Relaxed structures: SrZrPd4Si4

In SrZrPd4Si4, every Pd atom was replaced by Ni, Cu or Zn. Each began in the structure of SrZrPd4Si4, and the atoms and the lattice relaxed within its symmetry.

SrZrCu4Si4 (P4mm), held on the lattice of SrZrPd4Si4, relaxed in PBE (VASP):
{"group": "P4mm", "cell": {"a": 4.196, "c": 9.951}, "sites": [["Cu", "1a", 0, 0, 0.6212], ["Cu", "1b", 0.5, 0.5, 0.3654], ["Cu", "2c", 0, 0.5, 0.0146], ["Si", "1a", 0, 0, 0.8851], ["Si", "1b", 0.5, 0.5, 0.1362], ["Si", "2c", 0, 0.5, 0.4844], ["Sr", "1b", 0.5, 0.5, 0.7486], ["Zr", "1a", 0, 0, 0.2455]]}
